Relaxed structures: HfTa

Films of HfTa with (11-20) faces were cut to different thicknesses. Each has the bulk's composition, and bare surfaces. Indices refer to the conventional cell of the ordered crystal (R-3m). On the cubic axes of the simpler crystal in which Hf and Ta aren't told apart, (11-20) is of the type {110}. The in-plane lattice was held at the bulk's, and all atoms relaxed.

The (11-20) surface of HfTa (R-3m), 6.1 Å film, relaxed in PBEsol (VASP):
8
Lattice="5.2439 -0.0007 0 -1.7466 4.9434 0 0 0 17.5492" pbc="T T F"
Hf -0.873 2.472 6.455
Ta 2.622 0 6.983
Ta 1.749 2.471 7.862
Hf 0 0 8.096
Hf -0.873 2.472 9.453
Ta 2.622 0 9.687
Ta 1.749 2.471 10.566
Hf 0 0 11.094

The (11-20) surface of HfTa (R-3m), 7.6 Å film, relaxed in PBEsol (VASP):
10
Lattice="5.2439 -0.0007 0 -1.7466 4.9434 0 0 0 19.0656" pbc="T T F"
Hf -0.873 2.472 6.475
Ta 2.622 0 6.804
Hf 0 0 7.93
Ta 1.749 2.471 7.992
Ta 2.622 0 9.533
Hf -0.873 2.472 9.533
Hf 0 0 11.136
Ta 1.749 2.471 11.073
Ta 2.622 0 12.261
Hf -0.873 2.472 12.59

The (11-20) surface of HfTa (R-3m), 9.1 Å film, relaxed in PBEsol (VASP):
12
Lattice="5.2439 -0.0007 0 -1.7466 4.9434 0 0 0 20.582" pbc="T T F"
Hf -0.873 2.472 6.441
Ta 2.622 0 7.007
Ta 1.749 2.471 7.934
Hf 0 0 8.046
Hf -0.873 2.472 9.422
Ta 2.622 0 9.754
Ta 1.749 2.471 10.828
Hf 0 0 11.16
Hf -0.873 2.472 12.536
Ta 2.622 0 12.648
Ta 1.749 2.471 13.575
Hf 0 0 14.141

The (11-20) surface of HfTa (R-3m), 10.6 Å film, relaxed in PBEsol (VASP):
14
Lattice="5.2439 -0.0007 0 -1.7466 4.9434 0 0 0 22.0984" pbc="T T F"
Hf -0.873 2.472 6.463
Ta 2.622 0 6.9
Hf 0 0 7.952
Ta 1.749 2.471 8.035
Hf -0.873 2.472 9.49
Ta 2.622 0 9.614
Hf 0 0 11.049
Ta 1.749 2.471 11.049
Ta 2.622 0 12.484
Hf -0.873 2.472 12.608
Hf 0 0 14.146
Ta 1.749 2.471 14.064
Ta 2.622 0 15.199
Hf -0.873 2.472 15.635
